Orthorhombic Na3Li2FeO4 from first principles

The starting structure is that of Na5MnO4 (Pmn21), with Mn replaced by Fe, and the Na on one of its sites replaced by Li.

Method
VASP relaxed the atoms and the lattice in PBE+U, with PBE PAW potentials (Li_sv, O, Na_pv, Fe_pv), a 520 eV cutoff, Gaussian smearing of 0.05 eV, U = 5.3 eV on Fe d and 3×4×4 k-points along the computed cell's own vectors. r2SCAN was run once at that geometry, with no U, from the same starting spins. The spins are collinear and spin–orbit coupling is left out, so no moment has an orbital part. An atom's moment is the part within a sphere round it, so the atoms' moments needn't add up to the cell's. In a test, such moments on V to Ni lay typically 0.2 to 0.4 μB from measured ordered moments. In a test, a search of spin orders like the one below ended with antiparallel spins for three in four known antiferromagnets, and with parallel ones for seven in eight ferromagnets.

Computing times, on virtual CPUs of a shared server
Method | k-points | Work | Runs | Total CPU time
PBE+U (VASP) | 3×4×4 | 1 cell of 20 atoms, relaxed | 4 | 40 min
r2SCAN (VASP) | 3×4×4 | 1 cell of 20 atoms, fixed geometry | 1 | 31 min
A total includes any relaxation, mostly from another method's geometry, and further runs for band edges, spin states, other properties or references, whose cells and meshes can differ.

A machine-learned potential finds that the relaxed structure, once disturbed, distorts and gains about 7 meV per atom or more. The PBE+U formation energy is against the pure elements, each relaxed by the same method but with no U on Fe. It includes the fitted corrections of Wang et al. (2021) that the Materials Project uses: −0.687 eV for each O and −2.256 eV for each Fe. In a test on known compounds, such values lay typically 0.05 eV per atom from measured enthalpies, and over 0.18 in one case of ten. It doesn't show whether the crystal is stable against other compounds.

Structure
The crystal is orthorhombic, Pmn21 (No. 31), with a = 7.635 Å, b = 5.469 Å, c = 5.855 Å. These and the sites are of the conventional cell, and the computed one has 20 atoms.

Element | Site | Position | Spin moment in PBE+U (μB) | Spin moment in r2SCAN (μB)
Li | 4b | 0.1866, 0.3792, 0.2607 | 0.00 | 0.00
O | 2a | 0, 0.1387, 0.1417 | 0.13 | 0.17
O | 2a | 0, 0.8189, 0.6875 | 0.20 | 0.26
O | 4b | 0.2202, 0.6657, 0.0815 | 0.14 | 0.18
Na | 2a | 0, 0.3504, 0.7360 | 0.00 | 0.00
Na | 4b | 0.3062, 0.0799, 0.9194 | 0.00 | 0.00
Fe | 2a | 0, 0.8113, 0.0042 | 4.14 | 3.92

Results
Property | Method and value
Net spin moment of the 20-atom cell | PBE+U gives 10.00 μB, r2SCAN gives 10.00 μB
Formation energy | PBE+U gives −1.779 eV/atom
Volume | PBE+U gives 12.22 Å³ per atom

In PBE+U the state given has parallel spins, and a gap at the computed k-points. Its spins started with sizes of 5 μB on Fe. The crystal was first relaxed from a start with parallel spins, and one other pattern of signs was then tried at that geometry. The first state is the one given. The other had antiparallel spins that cancel, and lay within 1 meV per atom of Fe of it, above or below. So small a difference leaves the true order open. The relaxation kept the symmetry of the atoms and their starting spins. Any distortions of under 0.02 Å were then averaged out.